Relaxed structures: InAlSb2

In InAlSb2, every Sb atom was replaced by N, P or Bi. Each began in the structure of InAlSb2, and the atoms and the lattice relaxed within its symmetry.

InAlSb2 (Pmm2), relaxed in PBE (VASP):
{"group": "Pmm2", "cell": {"a": 5.627, "b": 5.804, "c": 3.191}, "sites": [["Al", "1a", 0, 0, 0.1471], ["In", "1d", 0.5, 0.5, 0.6596], ["Sb", "1b", 0, 0.5, 0.311], ["Sb", "1c", 0.5, 0, 0.8824]]}

InAlBi2 (Pmm2), held on the lattice of InAlSb2, relaxed in PBE (VASP):
{"group": "Pmm2", "cell": {"a": 5.635, "b": 5.798, "c": 3.188}, "sites": [["Al", "1a", 0, 0, 0.1842], ["Bi", "1b", 0, 0.5, 0.2839], ["Bi", "1c", 0.5, 0, 0.8847], ["In", "1d", 0.5, 0.5, 0.6472]]}
